Relaxed structures: Zr3CN

One point defect at a time was put into Zr3CN: C-on-N antisite; C interstitial. The perfect cell has 30 atoms. Its lattice was held, and the atoms relaxed.

Zr3CN (R-3), relaxed in r2SCAN+D3(BJ)-ATM:
{"group": "R-3", "cell": {"a": 5.683, "c": 15.932}, "sites": [["C", "6c", 0, 0, 0.1603], ["N", "6c", 0, 0, 0.3383], ["Zr", "18f", 0.0032, 0.3255, 0.2498]]}

A neutral C-on-N antisite in Zr3CN (R-3), 30-atom cell, relaxed in r2SCAN:
30
Lattice="0 -2.8483 4.9334 0 2.8483 4.9334 -15.9727 0 0" pbc="T T T"
C -13.425 0 0
C -10.57 0 0
N -5.394 0 0
C -2.556 0 0
Zr -3.986 -0.909 1.605
Zr -14.653 -0.934 1.697
Zr -6.637 0.911 1.686
Zr -6.637 -1.844 3.301
C -13.235 0 3.289
C -8.061 0 3.289
N -5.232 0 3.289
N -0.094 0 3.289
Zr -14.653 1.845 3.276
Zr -3.986 1.913 3.343
Zr -3.986 -1.004 4.918
Zr -14.653 -0.912 4.893
Zr -6.637 0.933 4.88
Zr -9.311 -0.917 4.987
Zr -1.338 0.908 4.973
Zr -11.996 0.992 4.951
Zr -11.996 -1.905 6.532
Zr -1.338 -1.844 6.594
N -15.902 0 6.578
N -10.728 0 6.578
C -7.869 0 6.578
C -2.764 0 6.578
Zr -9.311 1.836 6.579
Zr -9.311 -0.919 8.167
Zr -1.338 0.936 8.167
Zr -11.996 0.913 8.25

A neutral C-on-N antisite in Zr3CN (R-3), 30-atom cell, relaxed in PBEsol:
30
Lattice="0 -2.8264 4.8956 0 2.8264 4.8956 -15.7989 0 0" pbc="T T T"
C -13.275 0 0
C -10.463 0 0
N -5.334 0 0
C -2.528 0 0
Zr -3.945 -0.902 1.595
Zr -14.496 -0.928 1.682
Zr -6.563 0.904 1.67
Zr -6.563 -1.832 3.277
C -13.092 0 3.264
C -7.972 0 3.264
N -5.176 0 3.264
N -0.09 0 3.264
Zr -14.496 1.834 3.25
Zr -3.945 1.896 3.316
Zr -6.563 0.928 4.844
Zr -3.945 -0.994 4.88
Zr -14.496 -0.905 4.858
Zr -9.212 -0.911 4.947
Zr -1.32 0.901 4.932
Zr -11.863 0.979 4.914
Zr -11.863 -1.887 6.486
Zr -1.32 -1.832 6.544
N -15.731 0 6.527
N -10.609 0 6.527
C -7.782 0 6.527
C -2.734 0 6.527
Zr -9.212 1.824 6.528
Zr -9.212 -0.913 8.107
Zr -1.32 0.931 8.106
Zr -11.863 0.908 8.182

A neutral C-on-N antisite in Zr3CN (R-3), 30-atom cell, relaxed in r2SCAN+D3(BJ)-ATM:
30
Lattice="0 -2.8417 4.922 0 2.8417 4.922 -15.9318 0 0" pbc="T T T"
C -13.39 0 0
C -10.544 0 0
N -5.379 0 0
C -2.55 0 0
Zr -3.976 -0.908 1.603
Zr -14.616 -0.933 1.692
Zr -6.62 0.91 1.68
Zr -6.62 -1.841 3.294
C -13.201 0 3.281
C -8.04 0 3.281
N -5.219 0 3.281
N -0.093 0 3.281
Zr -14.616 1.843 3.268
Zr -3.976 1.908 3.334
Zr -3.976 -1 4.907
Zr -14.616 -0.91 4.884
Zr -6.62 0.932 4.869
Zr -11.965 0.988 4.939
Zr -9.288 -0.916 4.975
Zr -1.334 0.907 4.96
Zr -11.965 -1.9 6.519
Zr -1.334 -1.841 6.578
N -15.862 0 6.563
N -10.7 0 6.563
C -7.849 0 6.563
C -2.756 0 6.563
Zr -9.288 1.833 6.564
Zr -9.288 -0.917 8.15
Zr -1.334 0.934 8.149
Zr -11.965 0.912 8.23

A neutral C interstitial in Zr3CN (R-3), 30-atom cell, relaxed in r2SCAN:
{"group": "P-3", "cell": {"a": 5.697, "c": 15.973}, "sites": [["C", "1a", 0, 0, 0], ["C", "2c", 0, 0, 0.1691], ["C", "2d", "1/3", "2/3", 0.1757], ["C", "2d", "1/3", "2/3", 0.4928], ["N", "2c", 0, 0, 0.3424], ["N", "2d", "1/3", "2/3", 0.6707], ["N", "2d", "1/3", "2/3", 0.9953], ["Zr", "6g", 0.0008, 0.6765, 0.7491], ["Zr", "6g", 0.0078, 0.6717, 0.082], ["Zr", "6g", 0.0114, 0.3406, 0.5825]]}

A neutral C interstitial in Zr3CN (R-3), 30-atom cell, relaxed in r2SCAN+D3(BJ)-ATM:
{"group": "P-3", "cell": {"a": 5.683, "c": 15.932}, "sites": [["C", "1b", 0, 0, 0.5], ["C", "2c", 0, 0, 0.3309], ["C", "2d", "1/3", "2/3", 0.0071], ["C", "2d", "1/3", "2/3", 0.3244], ["N", "2c", 0, 0, 0.1577], ["N", "2d", "1/3", "2/3", 0.5047], ["N", "2d", "1/3", "2/3", 0.8293], ["Zr", "6g", 0.0009, 0.3246, 0.7509], ["Zr", "6g", 0.0075, 0.3362, 0.4179], ["Zr", "6g", 0.0112, 0.6708, 0.9175]]}
